Monoclinic LuYO3 from first principles

LuYO3 was built from ScAlO3 (Cm; itself made from Al2O3 by substitution) by replacing Al by Y, then replacing Sc by Lu.

We optimised the atoms and lattice with plane-wave r2SCAN, keeping the symmetry. For comparison we relaxed it with PBEsol and the machine-learned potential MACE-MPA-0.

Computing times, on virtual CPUs of a shared Intel Xeon (Granite Rapids) server
Method | k-points | One run
r2SCAN | 8×4×8 | 2.6 min on 2 CPUs
PBEsol | 8×4×8 | 2.9 min on 1 CPU
MACE-MPA-0 | n/a | under 1 s on 1 CPU
One run is the wall time to compute the 10-atom cell from scratch, at fixed geometry with those k-points, plus any analysis of its bands, orbitals and charges, which differs between methods.

data_LuYO3
_symmetry_space_group_name_H-M 'Cm'
_symmetry_Int_Tables_number 8
_cell_length_a 12.963
_cell_length_b 3.44
_cell_length_c 6.718
_cell_angle_alpha 90
_cell_angle_beta 116.8
_cell_angle_gamma 90
loop_
_atom_site_label
_atom_site_fract_x
_atom_site_fract_y
_atom_site_fract_z
O1 0.2343 0 0.1688
O2 0.7683 0 0.8338
O3 0.4473 0 0.1156
O4 0.5545 0 0.8623
O5 0.8639 0 0.5399
O6 0.1046 0 0.4475
Y1 0.8806 0 0.2216
Y2 0.6385 0 0.2665
Lu1 0.1366 0 0.7973
Lu2 0.3714 0 0.7467

Y has 7 O at 2.18 to 2.66 Å; Lu has 6 O at 2.14 to 2.41 Å.

Property | r2SCAN | PBEsol | MACE-MPA-0
Band gap (eV) | 4.36 | 3.80 | n/a
Formation energy (eV/atom) | −3.805 | −3.568 | −3.701
Volume per atom (Å³) | 13.37 | 13.13 | 13.63
Mean static permittivity | 20.1 | 21.7 | n/a
Bulk modulus (GPa) | n/a | 138 | 125
Harmonic-mean electron mass (m_e) | 1.124 | 1.058 | n/a

In r2SCAN the gap is nearly direct; the valence edge is mainly O p; the conduction edge is mainly Y d and Lu d.

At 0 K, r2SCAN finds no imaginary vibration at the zone centre.